Relaxed structures: Ta3MoSi2C6

In Ta3MoSi2C6, one C atom in 24 (site 5 of 6) was replaced by B, N or P. All runs used one cell of 48 atoms, in which the atoms and the lattice relaxed.

Ta3MoSi2C6 (P3m1), relaxed in r2SCAN:
{"group": "P3m1", "cell": {"a": 3.229, "c": 16.759}, "sites": [["C", "1a", 0, 0, 0.4479], ["C", "1a", 0, 0, 0.8048], ["C", "1b", "1/3", "2/3", 0.2797], ["C", "1b", "1/3", "2/3", 0.9522], ["C", "1c", "2/3", "1/3", 0.1315], ["C", "1c", "2/3", "1/3", 0.6268], ["Mo", "1a", 0, 0, 0.3302], ["Si", "1b", "1/3", "2/3", 0.1658], ["Si", "1b", "1/3", "2/3", 0.835], ["Ta", "1a", 0, 0, 0.6744], ["Ta", "1c", "2/3", "1/3", 0.0031], ["Ta", "1c", "2/3", "1/3", 0.5025]]}

Ta3MoSi2C6 (P3m1), relaxed in PBEsol:
{"group": "P3m1", "cell": {"a": 3.212, "c": 16.725}, "sites": [["C", "1a", 0, 0, 0.4477], ["C", "1a", 0, 0, 0.8045], ["C", "1b", "1/3", "2/3", 0.1314], ["C", "1b", "1/3", "2/3", 0.6269], ["C", "1c", "2/3", "1/3", 0.2798], ["C", "1c", "2/3", "1/3", 0.9521], ["Mo", "1a", 0, 0, 0.3303], ["Si", "1c", "2/3", "1/3", 0.1654], ["Si", "1c", "2/3", "1/3", 0.8347], ["Ta", "1a", 0, 0, 0.6746], ["Ta", "1b", "1/3", "2/3", 0.0035], ["Ta", "1b", "1/3", "2/3", 0.503]]}

Ta3MoSi2C6 (P3m1), relaxed in HSE06:
{"group": "P3m1", "cell": {"a": 3.219, "c": 16.722}, "sites": [["C", "1a", 0, 0, 0.4468], ["C", "1a", 0, 0, 0.8047], ["C", "1b", "1/3", "2/3", 0.1319], ["C", "1b", "1/3", "2/3", 0.6265], ["C", "1c", "2/3", "1/3", 0.2805], ["C", "1c", "2/3", "1/3", 0.9525], ["Mo", "1a", 0, 0, 0.3304], ["Si", "1c", "2/3", "1/3", 0.1659], ["Si", "1c", "2/3", "1/3", 0.835], ["Ta", "1a", 0, 0, 0.6741], ["Ta", "1b", "1/3", "2/3", 0.0033], ["Ta", "1b", "1/3", "2/3", 0.5023]]}

B substituting for C (site 5 of 6) in Ta3MoSi2C6 (P3m1), 1 in 24, relaxed in r2SCAN:
{"group": "P3m1", "cell": {"a": 6.467, "c": 16.771}, "sites": [["B", "1a", 0, 0, 0.5538], ["C", "1a", 0, 0, 0.1949], ["C", "1b", "1/3", "2/3", 0.0475], ["C", "1b", "1/3", "2/3", 0.7201], ["C", "1c", "2/3", "1/3", 0.3737], ["C", "1c", "2/3", "1/3", 0.8694], ["C", "3d", 0.1668, 0.3335, 0.8688], ["C", "3d", 0.1668, 0.3336, 0.3718], ["C", "3d", 0.3332, 0.1666, 0.0475], ["C", "3d", 0.3389, 0.1694, 0.7211], ["C", "3d", 0.5001, 0.0002, 0.1948], ["C", "3d", 0.5003, 0.0006, 0.5523], ["Mo", "1a", 0, 0, 0.6738], ["Mo", "3d", 0.5, 0.0001, 0.6697], ["Si", "1b", "1/3", "2/3", 0.1649], ["Si", "1b", "1/3", "2/3", 0.8341], ["Si", "3d", "1/3", "1/6", 0.1647], ["Si", "3d", 0.3335, 0.1668, 0.8347], ["Ta", "1a", 0, 0, 0.3253], ["Ta", "1c", "2/3", "1/3", 0.4987], ["Ta", "1c", "2/3", "1/3", 0.9972], ["Ta", "3d", 0.1667, 0.3334, 0.9969], ["Ta", "3d", 0.1711, 0.3422, 0.4962], ["Ta", "3d", 0.5005, 0.001, 0.3252]]}

B substituting for C (site 5 of 6) in Ta3MoSi2C6 (P3m1), 1 in 24, relaxed in PBEsol:
{"group": "P3m1", "cell": {"a": 6.432, "c": 16.747}, "sites": [["B", "1a", 0, 0, 0.5546], ["C", "1a", 0, 0, 0.1952], ["C", "1b", "1/3", "2/3", 0.0476], ["C", "1b", "1/3", "2/3", 0.7201], ["C", "1c", "2/3", "1/3", 0.3737], ["C", "1c", "2/3", "1/3", 0.8693], ["C", "3d", 0.1668, 0.3335, 0.8688], ["C", "3d", 0.1668, 0.3336, 0.3717], ["C", "3d", 0.3332, 0.1666, 0.0477], ["C", "3d", 0.3393, 0.1697, 0.721], ["C", "3d", 0.5001, 0.0002, 0.1951], ["C", "3d", 0.5001, 0.0003, 0.5526], ["Mo", "1a", 0, 0, 0.6744], ["Mo", "3d", 0.0002, 0.5001, 0.6695], ["Si", "1b", "1/3", "2/3", 0.1651], ["Si", "1b", "1/3", "2/3", 0.8345], ["Si", "3d", 0.3334, 0.1667, 0.165], ["Si", "3d", 0.3334, 0.1667, 0.8351], ["Ta", "1a", 0, 0, 0.3249], ["Ta", "1c", "2/3", "1/3", 0.4981], ["Ta", "1c", "2/3", "1/3", 0.9968], ["Ta", "3d", 0.1667, 0.3333, 0.9965], ["Ta", "3d", 0.171, 0.342, 0.4955], ["Ta", "3d", 0.5006, 0.0012, 0.3248]]}

B substituting for C (site 5 of 6) in Ta3MoSi2C6 (P3m1), 1 in 24, relaxed in HSE06:
{"group": "P3m1", "cell": {"a": 6.449, "c": 16.733}, "sites": [["B", "1a", 0, 0, 0.5559], ["C", "1a", 0, 0, 0.195], ["C", "1b", "1/3", "2/3", 0.0473], ["C", "1b", "1/3", "2/3", 0.7197], ["C", "1c", "2/3", "1/3", 0.3742], ["C", "1c", "2/3", "1/3", 0.8689], ["C", "3d", 0.1666, 0.3333, 0.8682], ["C", "3d", 0.1668, 0.3335, 0.3721], ["C", "3d", 0.3332, 0.1666, 0.0473], ["C", "3d", 0.3419, 0.1709, 0.72], ["C", "3d", 0.5, 0, 0.5531], ["C", "3d", 0.5001, 0.0002, 0.1949], ["Mo", "1a", 0, 0, 0.674], ["Mo", "3d", 0.0018, 0.5009, 0.6693], ["Si", "1b", "1/3", "2/3", 0.1649], ["Si", "1b", "1/3", "2/3", 0.8344], ["Si", "3d", 0.3334, 0.1667, 0.1647], ["Si", "3d", 0.3337, 0.1669, 0.8345], ["Ta", "1a", 0, 0, 0.3255], ["Ta", "1c", "2/3", "1/3", 0.4991], ["Ta", "1c", "2/3", "1/3", 0.997], ["Ta", "3d", 0.1667, 0.3333, 0.9968], ["Ta", "3d", 0.1708, 0.3415, 0.4963], ["Ta", "3d", 0.5007, 0.0013, 0.3256]]}

N substituting for C (site 5 of 6) in Ta3MoSi2C6 (P3m1), 1 in 24, relaxed in r2SCAN:
{"group": "P3m1", "cell": {"a": 6.447, "c": 16.773}, "sites": [["C", "1a", 0, 0, 0.1955], ["C", "1b", "1/3", "2/3", 0.0481], ["C", "1b", "1/3", "2/3", 0.7209], ["C", "1c", "2/3", "1/3", 0.3729], ["C", "1c", "2/3", "1/3", 0.8683], ["C", "3d", 0.0002, 0.5001, 0.1953], ["C", "3d", 0.0011, 0.5006, 0.5517], ["C", "3d", 0.1666, 0.3332, 0.8686], ["C", "3d", 0.1672, 0.3345, 0.3736], ["C", "3d", 0.3313, 0.1657, 0.7202], ["C", "3d", 0.3334, 0.1667, 0.0481], ["Mo", "1a", 0, 0, 0.6696], ["Mo", "3d", 0.0016, 0.5008, 0.6696], ["N", "1a", 0, 0, 0.5523], ["Si", "1b", "1/3", "2/3", 0.1647], ["Si", "1b", "1/3", "2/3", 0.8347], ["Si", "3d", 0.333, 0.1665, 0.165], ["Si", "3d", 0.3334, 0.1667, 0.8342], ["Ta", "1a", 0, 0, 0.3263], ["Ta", "1c", "2/3", "1/3", 0.4966], ["Ta", "1c", "2/3", "1/3", 0.997], ["Ta", "3d", 0.0002, 0.5001, 0.3254], ["Ta", "3d", 0.1643, 0.3286, 0.4973], ["Ta", "3d", 0.1666, 0.3333, 0.997]]}

N substituting for C (site 5 of 6) in Ta3MoSi2C6 (P3m1), 1 in 24, relaxed in PBEsol:
{"group": "P3m1", "cell": {"a": 6.413, "c": 16.74}, "sites": [["C", "1a", 0, 0, 0.1959], ["C", "1b", "1/3", "2/3", 0.0483], ["C", "1b", "1/3", "2/3", 0.7209], ["C", "1c", "2/3", "1/3", 0.3729], ["C", "1c", "2/3", "1/3", 0.8683], ["C", "3d", 0.0001, 0.5001, 0.1957], ["C", "3d", 0.001, 0.5005, 0.552], ["C", "3d", 0.1665, 0.3331, 0.8687], ["C", "3d", 0.1672, 0.3343, 0.3735], ["C", "3d", 0.3307, 0.1653, 0.72], ["C", "3d", 0.3333, 0.1667, 0.0482], ["Mo", "1a", 0, 0, 0.669], ["Mo", "3d", 0.0014, 0.5007, 0.6695], ["N", "1a", 0, 0, 0.552], ["Si", "1b", "1/3", "2/3", 0.1652], ["Si", "1b", "1/3", "2/3", 0.8352], ["Si", "3d", 0.333, 0.1665, 0.1654], ["Si", "3d", 0.3334, 0.1667, 0.8347], ["Ta", "1a", 0, 0, 0.326], ["Ta", "1c", "2/3", "1/3", 0.4962], ["Ta", "1c", "2/3", "1/3", 0.9966], ["Ta", "3d", 0.0002, 0.5001, 0.3252], ["Ta", "3d", 0.1644, 0.3288, 0.4969], ["Ta", "3d", 0.1667, 0.3334, 0.9966]]}

P substituting for C (site 5 of 6) in Ta3MoSi2C6 (P3m1), 1 in 24, relaxed in r2SCAN:
{"group": "P3m1", "cell": {"a": 6.468, "c": 16.963}, "sites": [["C", "1a", 0, 0, 0.1935], ["C", "1b", "1/3", "2/3", 0.0472], ["C", "1b", "1/3", "2/3", 0.7204], ["C", "1c", "2/3", "1/3", 0.3722], ["C", "1c", "2/3", "1/3", 0.8731], ["C", "3d", 0.1671, 0.3343, 0.8701], ["C", "3d", 0.1674, 0.3348, 0.3674], ["C", "3d", 0.3326, 0.1663, 0.0478], ["C", "3d", 0.3521, 0.1761, 0.7253], ["C", "3d", 0.5, 0.0001, 0.1931], ["C", "3d", 0.501, 0.0019, 0.5514], ["Mo", "1a", 0, 0, 0.6948], ["Mo", "3d", 0.0008, 0.5004, 0.6691], ["P", "1a", 0, 0, 0.5639], ["Si", "1b", "1/3", "2/3", 0.1631], ["Si", "1b", "1/3", "2/3", 0.8347], ["Si", "3d", 0.3332, 0.1666, 0.1635], ["Si", "3d", 0.3359, 0.1679, 0.838], ["Ta", "1a", 0, 0, 0.3225], ["Ta", "1c", "2/3", "1/3", 0.4972], ["Ta", "1c", "2/3", "1/3", 0.9987], ["Ta", "3d", 0.1663, 0.3326, 0.9972], ["Ta", "3d", 0.1788, 0.3576, 0.4896], ["Ta", "3d", 0.5016, 0.0031, 0.322]]}

P substituting for C (site 5 of 6) in Ta3MoSi2C6 (P3m1), 1 in 24, relaxed in PBEsol:
{"group": "P3m1", "cell": {"a": 6.428, "c": 16.943}, "sites": [["C", "1a", 0, 0, 0.1938], ["C", "1b", "1/3", "2/3", 0.0473], ["C", "1b", "1/3", "2/3", 0.7206], ["C", "1c", "2/3", "1/3", 0.3723], ["C", "1c", "2/3", "1/3", 0.8731], ["C", "3d", 0.0001, 0.5, 0.1934], ["C", "3d", 0.1671, 0.3343, 0.87], ["C", "3d", 0.1675, 0.3349, 0.3674], ["C", "3d", 0.3324, 0.1662, 0.048], ["C", "3d", 0.3553, 0.1776, 0.7251], ["C", "3d", 0.5005, 0.0009, 0.5511], ["Mo", "1a", 0, 0, 0.6972], ["Mo", "3d", 0.0019, 0.501, 0.6684], ["P", "1a", 0, 0, 0.5661], ["Si", "1b", "1/3", "2/3", 0.1634], ["Si", "1b", "1/3", "2/3", 0.835], ["Si", "3d", 0.3332, 0.1666, 0.1638], ["Si", "3d", 0.3356, 0.1678, 0.8383], ["Ta", "1a", 0, 0, 0.3222], ["Ta", "1c", "2/3", "1/3", 0.4965], ["Ta", "1c", "2/3", "1/3", 0.9982], ["Ta", "3d", 0.1663, 0.3326, 0.9967], ["Ta", "3d", 0.1774, 0.3549, 0.4892], ["Ta", "3d", 0.5016, 0.0033, 0.3215]]}

P substituting for C (site 5 of 6) in Ta3MoSi2C6 (P3m1), 1 in 24, relaxed in HSE06:
{"group": "P3m1", "cell": {"a": 6.447, "c": 16.93}, "sites": [["C", "1a", 0, 0, 0.1936], ["C", "1b", "1/3", "2/3", 0.0468], ["C", "1b", "1/3", "2/3", 0.7198], ["C", "1c", "2/3", "1/3", 0.3726], ["C", "1c", "2/3", "1/3", 0.8729], ["C", "3d", 0.1671, 0.3341, 0.8696], ["C", "3d", 0.1674, 0.3349, 0.3678], ["C", "3d", 0.3328, 0.1664, 0.0477], ["C", "3d", 0.354, 0.177, 0.7245], ["C", "3d", 0.5, 0, 0.1932], ["C", "3d", 0.5005, 0.001, 0.552], ["Mo", "1a", 0, 0, 0.6959], ["Mo", "3d", 0.0021, 0.501, 0.6686], ["P", "1a", 0, 0, 0.5655], ["Si", "1b", "1/3", "2/3", 0.1631], ["Si", "1b", "1/3", "2/3", 0.8346], ["Si", "3d", 0.3333, 0.1667, 0.1635], ["Si", "3d", 0.336, 0.168, 0.8378], ["Ta", "1a", 0, 0, 0.3229], ["Ta", "1c", "2/3", "1/3", 0.4973], ["Ta", "1c", "2/3", "1/3", 0.9985], ["Ta", "3d", 0.166, 0.332, 0.997], ["Ta", "3d", 0.1779, 0.3558, 0.4899], ["Ta", "3d", 0.5014, 0.0028, 0.3222]]}
